Relaxed structures: V2AlC

The amount of Pb in V2AlC was varied, by putting it in place of one V atom in cells of 32 and 8 atoms. In each cell the atoms and the lattice relaxed.

V2AlC (P63/mmc), relaxed in LDA (CP2K):
{"group": "P6_3/mmc", "cell": {"a": 2.858, "c": 12.882}, "sites": [["Al", "2c", "1/3", "2/3", 0.25], ["C", "2a", 0, 0, 0], ["V", "4f", "1/3", "2/3", 0.5856]]}

Pb substituting for V in V2AlC (P63/mmc), 6.25% Pb, relaxed in PBEsol (our DFT code):
{"group": "P3m1", "cell": {"a": 5.794, "c": 13.364}, "sites": [["Al", "1a", 0, 0, 0.2468], ["Al", "1c", "2/3", "1/3", 0.7494], ["Al", "3d", 0.0023, 0.5012, 0.2461], ["Al", "3d", 0.1789, 0.3578, 0.7685], ["C", "1b", "1/3", "2/3", 0.0032], ["C", "1b", "1/3", "2/3", 0.4943], ["C", "3d", 0.3319, 0.166, 0.004], ["C", "3d", 0.3406, 0.1703, 0.4863], ["Pb", "1a", 0, 0, 0.6177], ["V", "1a", 0, 0, 0.9184], ["V", "1c", "2/3", "1/3", 0.087], ["V", "1c", "2/3", "1/3", 0.4028], ["V", "3d", 0.1666, 0.3332, 0.0862], ["V", "3d", 0.1673, 0.3346, 0.4081], ["V", "3d", 0.5021, 0.0042, 0.9219], ["V", "3d", 0.5048, 0.0097, 0.5725]]}

Pb substituting for V in V2AlC (P63/mmc), 6.25% Pb, relaxed in SOGGA (VASP):
{"group": "P3m1", "cell": {"a": 5.778, "c": 13.353}, "sites": [["Al", "1a", 0, 0, 0.2469], ["Al", "1c", "2/3", "1/3", 0.7493], ["Al", "3d", 0.0021, 0.501, 0.2462], ["Al", "3d", 0.1783, 0.3566, 0.7677], ["C", "1b", "1/3", "2/3", 0.003], ["C", "1b", "1/3", "2/3", 0.4946], ["C", "3d", 0.332, 0.166, 0.0038], ["C", "3d", 0.3404, 0.1702, 0.4868], ["Pb", "1a", 0, 0, 0.6165], ["V", "1a", 0, 0, 0.9182], ["V", "1c", "2/3", "1/3", 0.0869], ["V", "1c", "2/3", "1/3", 0.4033], ["V", "3d", 0.1666, 0.3332, 0.0862], ["V", "3d", 0.1674, 0.3348, 0.4082], ["V", "3d", 0.502, 0.0041, 0.9215], ["V", "3d", 0.5046, 0.0091, 0.5733]]}

Pb substituting for V in V2AlC (P63/mmc), 6.25% Pb, relaxed in r2SCAN (our DFT code):
{"group": "P3m1", "cell": {"a": 5.811, "c": 13.452}, "sites": [["Al", "1a", 0, 0, 0.2469], ["Al", "1c", "2/3", "1/3", 0.7497], ["Al", "3d", 0.0028, 0.5014, 0.2461], ["Al", "3d", 0.1792, 0.3585, 0.7682], ["C", "1b", "1/3", "2/3", 0.0032], ["C", "1b", "1/3", "2/3", 0.4948], ["C", "3d", 0.332, 0.166, 0.0039], ["C", "3d", 0.3416, 0.1708, 0.4859], ["Pb", "1a", 0, 0, 0.6192], ["V", "1a", 0, 0, 0.9175], ["V", "1c", "2/3", "1/3", 0.0875], ["V", "1c", "2/3", "1/3", 0.4023], ["V", "3d", 0.1665, 0.333, 0.0865], ["V", "3d", 0.1672, 0.3343, 0.4079], ["V", "3d", 0.5022, 0.0043, 0.9214], ["V", "3d", 0.5053, 0.0106, 0.5729]]}

Pb substituting for V in V2AlC (P63/mmc), 6.25% Pb, relaxed in HSE06 (our DFT code):
{"group": "P3m1", "cell": {"a": 5.773, "c": 13.378}, "sites": [["Al", "1a", 0, 0, 0.2469], ["Al", "1c", "2/3", "1/3", 0.7497], ["Al", "3d", 0.003, 0.5015, 0.2458], ["Al", "3d", 0.1784, 0.3568, 0.7699], ["C", "1b", "1/3", "2/3", 0.0035], ["C", "1b", "1/3", "2/3", 0.4949], ["C", "3d", 0.3321, 0.1661, 0.0044], ["C", "3d", 0.3421, 0.171, 0.485], ["Pb", "1a", 0, 0, 0.6183], ["V", "1a", 0, 0, 0.9185], ["V", "1c", "2/3", "1/3", 0.0876], ["V", "1c", "2/3", "1/3", 0.401], ["V", "3d", 0.1664, 0.3328, 0.0864], ["V", "3d", 0.1674, 0.3348, 0.4077], ["V", "3d", 0.5025, 0.005, 0.9222], ["V", "3d", 0.5063, 0.0125, 0.5718]]}

Pb substituting for V in V2AlC (P63/mmc), 6.25% Pb, relaxed in LDA (CP2K):
{"group": "P3m1", "cell": {"a": 5.75, "c": 13.193}, "sites": [["Al", "1a", 0, 0, 0.247], ["Al", "1c", "2/3", "1/3", 0.7497], ["Al", "3d", 0.0026, 0.5013, 0.2463], ["Al", "3d", 0.1793, 0.3586, 0.767], ["C", "1b", "1/3", "2/3", 0.003], ["C", "1b", "1/3", "2/3", 0.4947], ["C", "3d", 0.332, 0.166, 0.0037], ["C", "3d", 0.3409, 0.1705, 0.487], ["Pb", "1a", 0, 0, 0.6176], ["V", "1a", 0, 0, 0.9175], ["V", "1c", "2/3", "1/3", 0.0874], ["V", "1c", "2/3", "1/3", 0.403], ["V", "3d", 0.1666, 0.3332, 0.0866], ["V", "3d", 0.1671, 0.3342, 0.4081], ["V", "3d", 0.5019, 0.0039, 0.9209], ["V", "3d", 0.5045, 0.0091, 0.5738]]}

Pb substituting for V in V2AlC (P63/mmc), 25% Pb, relaxed in PBEsol (our DFT code) (doubtful: the cells may differ in a second way, such as a distortion that only some of them made, so their differences needn't come from the stated change):
8
Lattice="2.9821 0 0 -1.491 2.5826 0 0 0 14.5226" pbc="T T T"
C 2.78 0.118 0.231
V 1.289 0.979 1.299
Al -0.202 1.84 3.409
V 1.289 0.979 5.594
C 2.78 0.118 6.467
Pb 1.289 0.979 8.601
Al 1.289 0.979 11.618
V -0.202 1.84 13.682

Pb substituting for V in V2AlC (P63/mmc), 25% Pb, relaxed in SOGGA (VASP) (doubtful: the cells may differ in a second way, such as a distortion that only some of them made, so their differences needn't come from the stated change):
8
Lattice="2.9721 0 0 -1.4861 2.574 0 0 0 14.4843" pbc="T T T"
C 2.771 0.118 0.226
V 1.284 0.976 1.295
Al -0.202 1.834 3.407
V 1.284 0.976 5.586
C 2.771 0.118 6.477
Pb 1.284 0.976 8.569
Al 1.284 0.976 11.568
V -0.202 1.834 13.638

Pb substituting for V in V2AlC (P63/mmc), 25% Pb, relaxed in r2SCAN (our DFT code) (doubtful: the cells may differ in a second way, such as a distortion that only some of them made, so their differences needn't come from the stated change):
8
Lattice="2.9953 0 0 -1.4977 2.594 0 0 0 14.696" pbc="T T T"
C 2.792 0.119 0.238
V 1.294 0.984 1.318
Al -0.203 1.848 3.439
V 1.294 0.984 5.652
C 2.792 0.119 6.502
Pb 1.294 0.984 8.729
Al 1.294 0.984 11.778
V -0.203 1.848 13.852

Pb substituting for V in V2AlC (P63/mmc), 25% Pb, relaxed in HSE06 (our DFT code) (doubtful: the cells may differ in a second way, such as a distortion that only some of them made, so their differences needn't come from the stated change):
8
Lattice="2.9797 0 0 -1.4899 2.5805 0 0 0 14.606" pbc="T T T"
C 2.778 0.118 0.235
V 1.288 0.979 1.299
Al -0.202 1.839 3.405
V 1.288 0.979 5.616
C 2.778 0.118 6.451
Pb 1.288 0.979 8.693
Al 1.288 0.979 11.722
V -0.202 1.839 13.772

Pb substituting for V in V2AlC (P63/mmc), 25% Pb, relaxed in LDA (CP2K) (doubtful: the cells may differ in a second way, such as a distortion that only some of them made, so their differences needn't come from the stated change):
8
Lattice="2.9528 0 0 -1.4764 2.5572 0 0 0 14.3633" pbc="T T T"
C 2.752 0.117 0.225
V 1.276 0.97 1.291
Al -0.2 1.822 3.372
V 1.276 0.97 5.531
C 2.752 0.117 6.396
Pb 1.276 0.97 8.528
Al 1.276 0.97 11.481
V -0.2 1.822 13.518
